Relaxed structures: Kr

The crystal structure of Kr at 8 GPa was changed from fcc to C2/m or hcp. The composition was held, and the atoms and the lattice relaxed at 8 GPa within each structure's symmetry.

Kr (Fm-3m), at 8 GPa, relaxed in rev-vdW-DF2 (Quantum ESPRESSO):
{"group": "Fm-3m", "cell": {"a": 4.842}, "sites": [["Kr", "4a", 0, 0, 0]]}

Kr (Fm-3m), at 8 GPa, relaxed in r2SCAN+D4 (VASP):
{"group": "Fm-3m", "cell": {"a": 4.852}, "sites": [["Kr", "4a", 0, 0, 0]]}

Kr (R-3m), at 8 GPa, relaxed in HSE06+D3 (VASP):
{"group": "R-3m", "cell": {"a": 3.45, "c": 25.356}, "sites": [["Kr", "3a", 0, 0, 0], ["Kr", "6c", 0, 0, 0.2222]]}

Kr (R-3m), at 8 GPa, relaxed in rVV10 (our DFT code):
{"group": "R-3m", "cell": {"a": 3.425, "c": 25.168}, "sites": [["Kr", "3a", 0, 0, 0], ["Kr", "6c", 0, 0, 0.2222]]}

Kr (R-3m), at 8 GPa, relaxed in r2SCAN+D3(BJ) (our DFT code):
{"group": "R-3m", "cell": {"a": 3.429, "c": 25.2}, "sites": [["Kr", "3a", 0, 0, 0], ["Kr", "6c", 0, 0, 0.2222]]}

Kr (R-3m), at 8 GPa, relaxed in rev-vdW-DF2 (Quantum ESPRESSO):
{"group": "R-3m", "cell": {"a": 3.423, "c": 25.159}, "sites": [["Kr", "3a", 0, 0, 0], ["Kr", "6c", 0, 0, 0.2222]]}

Kr (R-3m), at 8 GPa, relaxed in r2SCAN+D4 (VASP):
{"group": "R-3m", "cell": {"a": 3.431, "c": 25.217}, "sites": [["Kr", "3a", 0, 0, 0], ["Kr", "6c", 0, 0, 0.2222]]}

Kr (P63/mmc), at 8 GPa, relaxed in rVV10 (our DFT code):
{"group": "P6_3/mmc", "cell": {"a": 3.424, "c": 5.593}, "sites": [["Kr", "2c", "1/3", "2/3", 0.25]]}

Kr (P63/mmc), at 8 GPa, relaxed in r2SCAN+D4 (VASP):
{"group": "P6_3/mmc", "cell": {"a": 3.43, "c": 5.604}, "sites": [["Kr", "2c", "1/3", "2/3", 0.25]]}
